Relaxed structures: Au5Sb

In Au5Sb, a fraction x of the Sb atoms was replaced by As. Every composition used one cell of 12 atoms with 2 of these sites, and the atoms and the lattice relaxed.

Au5As (R32), relaxed in PBEsol (Quantum ESPRESSO):
{"group": "R32", "cell": {"a": 5.04, "c": 14.091}, "sites": [["As", "3a", 0, 0, 0], ["Au", "6c", 0, 0, 0.3324], ["Au", "9e", 0, 0.6673, 0.5]]}
